Relaxed structures: Mg2Cd3S4Se

Biaxial strain was applied to Mg2Cd3S4Se in the (10-10) plane. Positive strain is tensile. Indices refer to the conventional cell of the ordered crystal (R3m). The atoms and the rest of the lattice relaxed, so that the only stress is the imposed one.

Mg2Cd3S4Se (R3m), -1.5% biaxial strain in the (10-10) plane, relaxed in HSE06:
{"group": "Cm", "cell": {"a": 7.274, "b": 4.073, "c": 16.86, "beta": 99.13}, "sites": [["Cd", "2a", 0.0984, 0.5, 0.7993], ["Cd", "2a", 0.1972, 0, 0.5967], ["Cd", "2a", 0.4008, 0, 0.2079], ["Mg", "2a", 0.2995, 0.5, 0.4005], ["Mg", "2a", 0.4964, 0.5, 0.9926], ["S", "2a", 0.1518, 0.5, 0.9518], ["S", "2a", 0.2511, 0, 0.7488], ["S", "2a", 0.3501, 0.5, 0.5466], ["S", "2a", 0.455, 0, 0.3597], ["Se", "2a", 0.0498, 0, 0.1462]]}

Mg2Cd3S4Se (R3m), -1.5% biaxial strain in the (10-10) plane, relaxed in PBEsol:
{"group": "Cm", "cell": {"a": 7.235, "b": 4.047, "c": 16.712, "beta": 99.22}, "sites": [["Cd", "2a", 0.0982, 0.5, 0.7986], ["Cd", "2a", 0.1972, 0, 0.5969], ["Cd", "2a", 0.4007, 0, 0.2081], ["Mg", "2a", 0.2994, 0.5, 0.4004], ["Mg", "2a", 0.4959, 0.5, 0.9919], ["S", "2a", 0.1517, 0.5, 0.9511], ["S", "2a", 0.2513, 0, 0.749], ["S", "2a", 0.3506, 0.5, 0.5477], ["S", "2a", 0.4552, 0, 0.3598], ["Se", "2a", 0.0498, 0, 0.1466]]}

Mg2Cd3S4Se (R3m), -1.5% biaxial strain in the (10-10) plane, relaxed in r2SCAN:
{"group": "Cm", "cell": {"a": 7.269, "b": 4.068, "c": 16.853, "beta": 99.17}, "sites": [["Cd", "2a", 0.0983, 0.5, 0.7993], ["Cd", "2a", 0.1972, 0, 0.5968], ["Cd", "2a", 0.4007, 0, 0.208], ["Mg", "2a", 0.2995, 0.5, 0.4004], ["Mg", "2a", 0.4963, 0.5, 0.9925], ["S", "2a", 0.1519, 0.5, 0.9518], ["S", "2a", 0.2511, 0, 0.7488], ["S", "2a", 0.3502, 0.5, 0.5466], ["S", "2a", 0.4551, 0, 0.3599], ["Se", "2a", 0.0497, 0, 0.146]]}

Mg2Cd3S4Se (R3m), -0.75% biaxial strain in the (10-10) plane, relaxed in HSE06:
{"group": "Cm", "cell": {"a": 7.218, "b": 4.104, "c": 16.966, "beta": 98.58}, "sites": [["Cd", "2a", 0.0992, 0.5, 0.7996], ["Cd", "2a", 0.1982, 0, 0.5971], ["Cd", "2a", 0.4018, 0, 0.2081], ["Mg", "2a", 0.2999, 0.5, 0.4008], ["Mg", "2a", 0.4971, 0.5, 0.993], ["S", "2a", 0.151, 0.5, 0.9513], ["S", "2a", 0.2502, 0, 0.7485], ["S", "2a", 0.3494, 0.5, 0.5463], ["S", "2a", 0.4539, 0, 0.3592], ["Se", "2a", 0.0492, 0, 0.146]]}

Mg2Cd3S4Se (R3m), -0.75% biaxial strain in the (10-10) plane, relaxed in PBEsol:
{"group": "Cm", "cell": {"a": 7.175, "b": 4.078, "c": 16.815, "beta": 98.63}, "sites": [["Cd", "2a", 0.0989, 0.5, 0.7989], ["Cd", "2a", 0.1982, 0, 0.5973], ["Cd", "2a", 0.4019, 0, 0.2084], ["Mg", "2a", 0.2999, 0.5, 0.4007], ["Mg", "2a", 0.4968, 0.5, 0.9923], ["S", "2a", 0.1509, 0.5, 0.9506], ["S", "2a", 0.2503, 0, 0.7486], ["S", "2a", 0.3498, 0.5, 0.5474], ["S", "2a", 0.454, 0, 0.3593], ["Se", "2a", 0.0494, 0, 0.1464]]}

Mg2Cd3S4Se (R3m), -0.75% biaxial strain in the (10-10) plane, relaxed in r2SCAN:
{"group": "Cm", "cell": {"a": 7.211, "b": 4.099, "c": 16.958, "beta": 98.6}, "sites": [["Cd", "2a", 0.0982, 0.5, 0.7917], ["Cd", "2a", 0.3018, 0.5, 0.4028], ["Cd", "2a", 0.4009, 0, 0.2004], ["Mg", "2a", 0.0029, 0, 0.0071], ["Mg", "2a", 0.2001, 0, 0.5993], ["S", "2a", 0.046, 0.5, 0.6407], ["S", "2a", 0.1506, 0, 0.4537], ["S", "2a", 0.2498, 0.5, 0.2515], ["S", "2a", 0.3489, 0, 0.0486], ["Se", "2a", 0.4509, 0.5, 0.8542]]}

Mg2Cd3S4Se (R3m), +0.75% biaxial strain in the (10-10) plane, relaxed in HSE06:
{"group": "Cm", "cell": {"a": 7.108, "b": 4.166, "c": 17.176, "beta": 97.5}, "sites": [["Cd", "2a", 0.0962, 0.5, 0.7915], ["Cd", "2a", 0.2999, 0.5, 0.4021], ["Cd", "2a", 0.3993, 0, 0.1999], ["Mg", "2a", 0.0016, 0, 0.0063], ["Mg", "2a", 0.1992, 0, 0.5986], ["S", "2a", 0.048, 0.5, 0.6417], ["S", "2a", 0.152, 0, 0.4541], ["S", "2a", 0.2514, 0.5, 0.2521], ["S", "2a", 0.3504, 0, 0.0495], ["Se", "2a", 0.452, 0.5, 0.8543]]}

Mg2Cd3S4Se (R3m), +0.75% biaxial strain in the (10-10) plane, relaxed in PBEsol:
{"group": "Cm", "cell": {"a": 7.059, "b": 4.14, "c": 17.021, "beta": 97.48}, "sites": [["Cd", "2a", 0.1005, 0.5, 0.7995], ["Cd", "2a", 0.2002, 0, 0.5982], ["Cd", "2a", 0.4039, 0, 0.2088], ["Mg", "2a", 0.3009, 0.5, 0.4014], ["Mg", "2a", 0.4983, 0.5, 0.993], ["S", "2a", 0.1493, 0.5, 0.9497], ["S", "2a", 0.2486, 0, 0.748], ["S", "2a", 0.3483, 0.5, 0.547], ["S", "2a", 0.4518, 0, 0.3583], ["Se", "2a", 0.0482, 0, 0.146]]}

Mg2Cd3S4Se (R3m), +0.75% biaxial strain in the (10-10) plane, relaxed in r2SCAN:
{"group": "Cm", "cell": {"a": 7.097, "b": 4.161, "c": 17.166, "beta": 97.46}, "sites": [["Cd", "2a", 0.0961, 0.5, 0.7913], ["Cd", "2a", 0.2999, 0.5, 0.402], ["Cd", "2a", 0.3992, 0, 0.1998], ["Mg", "2a", 0.0016, 0, 0.0064], ["Mg", "2a", 0.1992, 0, 0.5986], ["S", "2a", 0.0481, 0.5, 0.6416], ["S", "2a", 0.1521, 0, 0.4542], ["S", "2a", 0.2514, 0.5, 0.2521], ["S", "2a", 0.3504, 0, 0.0495], ["Se", "2a", 0.452, 0.5, 0.8546]]}

Mg2Cd3S4Se (R3m), +1.5% biaxial strain in the (10-10) plane, relaxed in HSE06:
{"group": "Cm", "cell": {"a": 7.055, "b": 4.197, "c": 17.282, "beta": 96.96}, "sites": [["Cd", "2a", 0.1015, 0.5, 0.8004], ["Cd", "2a", 0.2009, 0, 0.5982], ["Cd", "2a", 0.4048, 0, 0.2087], ["Mg", "2a", 0.3012, 0.5, 0.4017], ["Mg", "2a", 0.499, 0.5, 0.994], ["S", "2a", 0.1489, 0.5, 0.9502], ["S", "2a", 0.2478, 0, 0.7477], ["S", "2a", 0.3473, 0.5, 0.5457], ["S", "2a", 0.451, 0, 0.358], ["Se", "2a", 0.0475, 0, 0.1455]]}

Mg2Cd3S4Se (R3m), +1.5% biaxial strain in the (10-10) plane, relaxed in PBEsol:
{"group": "Cm", "cell": {"a": 7.002, "b": 4.171, "c": 17.124, "beta": 96.89}, "sites": [["Cd", "2a", 0.1013, 0.5, 0.7997], ["Cd", "2a", 0.2011, 0, 0.5986], ["Cd", "2a", 0.4049, 0, 0.2091], ["Mg", "2a", 0.3013, 0.5, 0.4017], ["Mg", "2a", 0.499, 0.5, 0.9933], ["S", "2a", 0.1485, 0.5, 0.9493], ["S", "2a", 0.2478, 0, 0.7478], ["S", "2a", 0.3476, 0.5, 0.5468], ["S", "2a", 0.4508, 0, 0.3578], ["Se", "2a", 0.0476, 0, 0.1459]]}

Mg2Cd3S4Se (R3m), +1.5% biaxial strain in the (10-10) plane, relaxed in r2SCAN:
{"group": "Cm", "cell": {"a": 7.041, "b": 4.192, "c": 17.27, "beta": 96.88}, "sites": [["Cd", "2a", 0.1016, 0.5, 0.8005], ["Cd", "2a", 0.201, 0, 0.5984], ["Cd", "2a", 0.4049, 0, 0.2089], ["Mg", "2a", 0.3012, 0.5, 0.4016], ["Mg", "2a", 0.4991, 0.5, 0.9939], ["S", "2a", 0.1488, 0.5, 0.9502], ["S", "2a", 0.2478, 0, 0.7476], ["S", "2a", 0.3472, 0.5, 0.5455], ["S", "2a", 0.451, 0, 0.358], ["Se", "2a", 0.0475, 0, 0.1453]]}

Mg2Cd3S4Se (R3m), +1.5% biaxial strain in the (10-10) plane, other dimensions held, relaxed in HSE06:
{"group": "Cm", "cell": {"a": 7.163, "b": 4.197, "c": 17.322, "beta": 97.92}, "sites": [["Cd", "2a", 0.0963, 0.5, 0.7917], ["Cd", "2a", 0.2995, 0.5, 0.4021], ["Cd", "2a", 0.3989, 0, 0.2001], ["Mg", "2a", 0.001, 0, 0.0062], ["Mg", "2a", 0.1991, 0, 0.5984], ["S", "2a", 0.0484, 0.5, 0.6419], ["S", "2a", 0.1522, 0, 0.4539], ["S", "2a", 0.2515, 0.5, 0.252], ["S", "2a", 0.3504, 0, 0.0497], ["Se", "2a", 0.4526, 0.5, 0.854]]}

Mg2Cd3S4Se (R3m), +1.5% biaxial strain in the (10-10) plane, other dimensions held, relaxed in PBEsol:
{"group": "Cm", "cell": {"a": 7.117, "b": 4.171, "c": 17.167, "beta": 97.94}, "sites": [["Cd", "2a", 0.0963, 0.5, 0.7914], ["Cd", "2a", 0.2995, 0.5, 0.4017], ["Cd", "2a", 0.399, 0, 0.2007], ["Mg", "2a", 0.001, 0, 0.0069], ["Mg", "2a", 0.199, 0, 0.5984], ["S", "2a", 0.0486, 0.5, 0.6419], ["S", "2a", 0.1519, 0, 0.4528], ["S", "2a", 0.2515, 0.5, 0.2519], ["S", "2a", 0.3506, 0, 0.0506], ["Se", "2a", 0.4527, 0.5, 0.8536]]}

Mg2Cd3S4Se (R3m), +1.5% biaxial strain in the (10-10) plane, other dimensions held, relaxed in r2SCAN:
{"group": "Cm", "cell": {"a": 7.154, "b": 4.192, "c": 17.312, "beta": 97.92}, "sites": [["Cd", "2a", 0.0962, 0.5, 0.7915], ["Cd", "2a", 0.2993, 0.5, 0.402], ["Cd", "2a", 0.3989, 0, 0.2], ["Mg", "2a", 0.0011, 0, 0.0063], ["Mg", "2a", 0.1991, 0, 0.5985], ["S", "2a", 0.0485, 0.5, 0.6417], ["S", "2a", 0.1521, 0, 0.454], ["S", "2a", 0.2516, 0.5, 0.2521], ["S", "2a", 0.3505, 0, 0.0497], ["Se", "2a", 0.4527, 0.5, 0.8542]]}
